Relaxed structures: TiNb2MoCo8

In TiNb2MoCo8, every Ti atom was replaced by Cu or Ta. Each began in the structure of TiNb2MoCo8, and the atoms and the lattice relaxed within its symmetry.

CuNb2MoCo8 (P-4m2), held on the lattice of TiNb2MoCo8, spin-polarized, relaxed in PBE (Quantum ESPRESSO):
{"group": "P-4m2", "cell": {"a": 4.729, "c": 6.679}, "sites": [["Co", "4j", 0, 0.2495, 0.6264], ["Co", "4k", 0.2473, 0.5, 0.875], ["Cu", "1a", 0, 0, 0], ["Mo", "1c", 0.5, 0.5, 0.5], ["Nb", "2g", 0, 0.5, 0.246]]}
